Relaxed structures: In2VF6

In In2VF6, the spins of the V atoms were started parallel, alternating in sign from one plane of V to the next, or absent. Indices refer to the conventional cell of the ordered crystal (C2/m). The atoms, the lattice and the sizes of the moments relaxed in each state.

In2VF6 (C2/m), spins ferromagnetic, relaxed in PBEsol (VASP):
{"group": "C2/m", "cell": {"a": 6.589, "b": 7.42, "c": 6.478, "beta": 111.92}, "sites": [["F", "4i", 0.2072, 0.5, 0.9876], ["F", "8j", 0.0706, 0.1711, 0.2227], ["In", "4i", 0.1438, 0.5, 0.3334], ["V", "2a", 0, 0, 0]]}

In2VF6 (C2/m), spins alternating (001) planes, relaxed in PBEsol (VASP):
{"group": "C2/m", "cell": {"a": 6.593, "b": 7.423, "c": 6.509, "beta": 112.5}, "sites": [["F", "4i", 0.2082, 0.5, 0.9911], ["F", "8j", 0.0762, 0.1709, 0.2231], ["In", "4i", 0.1422, 0.5, 0.3331], ["V", "2a", 0, 0, 0]]}

In2VF6 (C2/m), spins alternating (010) planes, relaxed in PBEsol (VASP):
{"group": "C2/m", "cell": {"a": 6.6, "b": 7.42, "c": 6.487, "beta": 112.05}, "sites": [["F", "4i", 0.2075, 0.5, 0.9889], ["F", "8j", 0.0721, 0.1704, 0.2235], ["In", "4i", 0.1426, 0.5, 0.3325], ["V", "2a", 0, 0, 0]]}

In2VF6 (started in C2/m), spins alternating (110) planes, relaxed in PBEsol (VASP):
{"group": "P-1", "cell": {"a": 4.939, "b": 4.989, "c": 6.428, "alpha": 101.01, "beta": 106.85, "gamma": 97.27}, "sites": [["F", "2i", 0.1304, 0.8045, 0.795], ["F", "2i", 0.2662, 0.3203, 0.0154], ["F", "2i", 0.2746, 0.918, 0.2406], ["In", "2i", 0.3569, 0.351, 0.6648], ["V", "1a", 0, 0, 0]]}

In2VF6 (C2/m), no spin, relaxed in PBEsol (VASP):
{"group": "C2/m", "cell": {"a": 6.571, "b": 7.429, "c": 6.516, "beta": 112.31}, "sites": [["F", "4i", 0.2092, 0.5, 0.9869], ["F", "8j", 0.0719, 0.1724, 0.2203], ["In", "4i", 0.1488, 0.5, 0.3372], ["V", "2a", 0, 0, 0]]}
